Relaxed structures: CdPbSeTe

The amount of Al in CdPbSeTe was varied, by putting it in place of one Cd atom in cells of 28 and 16 atoms. In each cell the atoms and the lattice relaxed.

Al substituting for Cd in CdPbSeTe (R3m), 14.3% Al, relaxed in PBE (VASP):
{"group": "R3", "cell": {"a": 11.567, "c": 21.062}, "sites": [["Al", "3a", 0, 0, 0.0086], ["Cd", "9b", 0.0433, 0.2361, 0.6703], ["Cd", "9b", 0.1451, 0.7162, 0.0054], ["Pb", "3a", 0, 0, 0.4958], ["Pb", "9b", 0.0463, 0.2368, 0.1613], ["Pb", "9b", 0.146, 0.7158, 0.4949], ["Se", "3a", 0, 0, 0.7414], ["Se", "9b", 0.0473, 0.2394, 0.4098], ["Se", "9b", 0.158, 0.7021, 0.7389], ["Te", "3a", 0, 0, 0.2588], ["Te", "9b", 0.0385, 0.2191, 0.9267], ["Te", "9b", 0.1384, 0.712, 0.2579]]}

Al substituting for Cd in CdPbSeTe (R3m), 25% Al, spin-polarized, relaxed in PBE (VASP):
{"group": "R3m", "cell": {"a": 8.608, "c": 21.591}, "sites": [["Al", "3a", 0, 0, 0.9875], ["Cd", "9b", 0.0016, 0.5008, 0.9941], ["Pb", "3a", 0, 0, 0.4974], ["Pb", "9b", 0.0003, 0.5002, 0.5043], ["Se", "3a", 0, 0, 0.2588], ["Se", "9b", 0.1784, 0.3568, 0.5966], ["Te", "3a", 0, 0, 0.7416], ["Te", "9b", 0.0075, 0.5038, 0.7431]]}
